Relaxed structures: Bi2ScAlO6

Hydrostatic pressure was applied to Bi2ScAlO6. The atoms and the lattice relaxed at each pressure.

Bi2ScAlO6 (P4/mmm), at 2 GPa, relaxed in PBE (VASP):
{"group": "P4/mmm", "cell": {"a": 3.952, "c": 7.753}, "sites": [["Al", "1b", 0, 0, 0.5], ["Bi", "2h", 0.5, 0.5, 0.259], ["O", "2e", 0, 0.5, 0.5], ["O", "2f", 0, 0.5, 0], ["O", "2g", 0, 0, 0.2667], ["Sc", "1a", 0, 0, 0]]}

Bi2ScAlO6 (P4/mmm), at 4 GPa, relaxed in PBE (VASP):
{"group": "P4/mmm", "cell": {"a": 3.936, "c": 7.725}, "sites": [["Al", "1b", 0, 0, 0.5], ["Bi", "2h", 0.5, 0.5, 0.2588], ["O", "2e", 0, 0.5, 0.5], ["O", "2f", 0, 0.5, 0], ["O", "2g", 0, 0, 0.2665], ["Sc", "1a", 0, 0, 0]]}

Bi2ScAlO6 (P4/mmm), at 6 GPa, relaxed in PBE (VASP):
{"group": "P4/mmm", "cell": {"a": 3.922, "c": 7.699}, "sites": [["Al", "1b", 0, 0, 0.5], ["Bi", "2h", 0.5, 0.5, 0.2586], ["O", "2e", 0, 0.5, 0.5], ["O", "2f", 0, 0.5, 0], ["O", "2g", 0, 0, 0.2664], ["Sc", "1a", 0, 0, 0]]}
